Relaxed structures: La2Pt4GeSi3

One point defect at a time was put into La2Pt4GeSi3: Si vacancy (5-fold site); Pt vacancy (site 2 of 3); N interstitial. The perfect cell has 30 atoms. Its lattice was held, and the atoms relaxed.

La2Pt4GeSi3 (P-4m2), relaxed in r2SCAN:
{"group": "P-4m2", "cell": {"a": 4.335, "c": 9.879}, "sites": [["Ge", "1c", 0.5, 0.5, 0.5], ["La", "2g", 0, 0.5, 0.745], ["Pt", "1a", 0, 0, 0], ["Pt", "1b", 0.5, 0.5, 0], ["Pt", "2g", 0, 0.5, 0.3752], ["Si", "1d", 0, 0, 0.5], ["Si", "2g", 0, 0.5, 0.1263]]}

La2Pt4GeSi3 (P-4m2), relaxed in PBEsol:
{"group": "P-4m2", "cell": {"a": 4.303, "c": 9.816}, "sites": [["Ge", "1c", 0.5, 0.5, 0.5], ["La", "2g", 0, 0.5, 0.7453], ["Pt", "1a", 0, 0, 0], ["Pt", "1b", 0.5, 0.5, 0], ["Pt", "2g", 0, 0.5, 0.3746], ["Si", "1d", 0, 0, 0.5], ["Si", "2g", 0, 0.5, 0.1277]]}

A neutral Si vacancy (5-fold site) in La2Pt4GeSi3 (P-4m2), 30-atom cell, relaxed in r2SCAN:
29
Lattice="4.3347 4.3347 0 -8.6694 4.3347 0 0 0 9.8791" pbc="T T T"
Pt -2.362 2.209 0.09
Pt -0.041 4.53 0.089
Pt -6.308 6.461 0.09
Pt -4.293 8.474 0.089
Si 2.167 4.335 1.145
Si -6.494 4.327 1.253
Si -2.176 4.342 1.253
La 0 2.167 2.392
La -4.367 2.198 2.527
La -4.303 6.472 2.527
Pt 2.167 4.335 3.635
Pt -6.512 4.342 3.727
Pt -2.158 4.328 3.727
Ge -2.216 2.134 4.921
Si 0.032 4.378 4.923
Ge -6.453 6.535 4.921
Si -4.367 8.627 4.923
Si -4.335 4.335 4.971
Ge -2.167 6.502 4.97
Pt 0 2.167 5.975
Pt -4.34 2.173 6.192
Pt -4.33 6.496 6.192
La -2.103 4.272 7.398
La 2.167 4.335 7.442
La -6.566 4.398 7.398
Si -4.407 2.241 8.594
Si -4.262 6.428 8.594
Pt -4.335 4.335 9.864
Pt -2.167 6.502 9.864

A neutral Si vacancy (5-fold site) in La2Pt4GeSi3 (P-4m2), 30-atom cell, relaxed in PBEsol:
29
Lattice="4.3028 4.3028 0 -8.6055 4.3028 0 0 0 9.8156" pbc="T T T"
Pt -2.174 2.146 0.03
Pt -4.303 4.303 0.013
Pt 0.006 4.325 0.029
Pt -6.431 6.46 0.03
Pt -2.151 6.454 0.014
Pt -4.309 8.583 0.029
Si -6.456 4.305 1.24
Si -2.15 4.301 1.24
Si 2.151 4.303 1.211
La -4.316 2.162 2.463
La 0 2.151 2.455
La -4.29 6.444 2.463
Pt 2.151 4.303 3.63
Pt -6.459 4.307 3.676
Pt -2.146 4.298 3.676
Ge -2.205 2.136 4.898
Si -4.303 4.303 4.931
Si 0.013 4.348 4.899
Ge -6.401 6.469 4.898
Ge -2.151 6.454 4.929
Si -4.316 8.56 4.899
Pt 0 2.151 5.974
Pt -4.311 2.159 6.183
Pt -4.294 6.446 6.183
La -6.498 4.346 7.348
La -2.107 4.26 7.348
La 2.151 4.303 7.343
Si -4.322 2.169 8.593
Si -4.284 6.436 8.593

A neutral Pt vacancy (site 2 of 3) in La2Pt4GeSi3 (P-4m2), 30-atom cell, relaxed in r2SCAN:
{"group": "C222", "cell": {"a": 6.13, "b": 18.391, "c": 9.879}, "sites": [["Ge", "2c", 0, 0.5, 0.5], ["Ge", "4h", 0, 0.1633, 0.5], ["La", "4k", 0.25, 0.25, 0.7405], ["La", "8l", 0.2482, 0.4172, 0.2469], ["Pt", "2a", 0, 0, 0], ["Pt", "4g", 0, 0.1774, 0], ["Pt", "4g", 0, 0.3393, 0], ["Pt", "4k", 0.25, 0.25, 0.3805], ["Pt", "8l", 0.2485, 0.4183, 0.6309], ["Si", "2d", 0, 0, 0.5], ["Si", "4h", 0, 0.3353, 0.5], ["Si", "4k", 0.25, 0.25, 0.1324], ["Si", "8l", 0.2332, 0.0879, 0.8811]]}

A neutral Pt vacancy (site 2 of 3) in La2Pt4GeSi3 (P-4m2), 30-atom cell, relaxed in PBEsol:
{"group": "C222", "cell": {"a": 6.085, "b": 18.255, "c": 9.816}, "sites": [["Ge", "2c", 0, 0.5, 0.5], ["Ge", "4h", 0, 0.1634, 0.5], ["La", "4k", 0.25, 0.25, 0.7414], ["La", "8l", 0.2492, 0.4168, 0.2478], ["Pt", "2a", 0, 0, 0], ["Pt", "4g", 0, 0.1758, 0], ["Pt", "4g", 0, 0.3374, 0], ["Pt", "4k", 0.25, 0.25, 0.3798], ["Pt", "8l", 0.2481, 0.4184, 0.6316], ["Si", "2d", 0, 0, 0.5], ["Si", "4h", 0, 0.3352, 0.5], ["Si", "4k", 0.25, 0.25, 0.1335], ["Si", "8l", 0.236, 0.0873, 0.8799]]}

A neutral N interstitial in La2Pt4GeSi3 (P-4m2), 30-atom cell, relaxed in r2SCAN:
31
Lattice="4.3347 4.3347 0 -8.6694 4.3347 0 0 0 9.8791" pbc="T T T"
Pt -2.092 2.198 0.024
Pt -0.084 4.431 0.038
Pt -2.225 6.53 0.046
Si -6.389 4.513 0.634
Si 2.089 4.507 1.295
Si -2.109 4.337 1.354
N -6.418 5.261 2.145
La 0.136 2.113 2.499
La -4.414 6.484 2.495
La -4.383 2.243 2.561
Pt 2.175 4.363 3.696
Pt -2.19 4.396 3.752
Pt -6.497 4.365 4.032
Ge -2.165 2.203 4.904
Si 0.002 4.347 4.919
Si 4.287 4.324 5.016
Ge -2.198 6.51 5.04
Ge 2.177 2.304 5.076
Si -4.293 4.36 5.054
Pt -0.029 2.194 6.173
Pt 0.021 6.488 6.172
Pt -4.347 6.514 6.283
La -2.141 4.357 7.333
La -6.523 4.348 7.357
La 2.15 4.429 7.359
Si -0.061 2.232 8.598
Si 0.021 6.469 8.608
Si -4.415 6.403 8.711
Pt 2.044 2.535 9.679
Pt -4.094 4.204 9.799
Pt 4.283 4.299 9.82

A neutral N interstitial in La2Pt4GeSi3 (P-4m2), 30-atom cell, relaxed in PBEsol:
31
Lattice="4.3028 4.3028 0 -8.6055 4.3028 0 0 0 9.8156" pbc="T T T"
Pt -2.088 2.179 0.022
Pt -0.077 4.389 0.036
Pt -2.19 6.47 0.041
Si -6.344 4.477 0.639
Si 2.079 4.468 1.301
Si -2.093 4.305 1.354
N -6.382 5.268 2.139
La 0.118 2.108 2.485
La -4.344 2.221 2.544
La -4.366 6.447 2.475
Pt 2.161 4.325 3.676
Pt -2.175 4.364 3.728
Pt -6.45 4.333 3.97
Ge -2.149 2.183 4.874
Si 0.001 4.316 4.891
Ge 2.162 2.273 5.041
Si -4.269 4.329 5.018
Si 4.262 4.292 4.985
Ge -2.179 6.465 5.006
Pt -4.282 2.141 6.135
Pt -0.026 2.174 6.135
Pt -4.313 6.465 6.246
La -6.476 4.315 7.319
La -2.126 4.324 7.288
La 2.133 4.391 7.31
Si -0.064 2.209 8.532
Si 0.013 6.42 8.538
Si -4.376 6.357 8.65
Pt 2.029 2.509 9.626
Pt -4.063 4.174 9.741
Pt 4.241 4.278 9.757
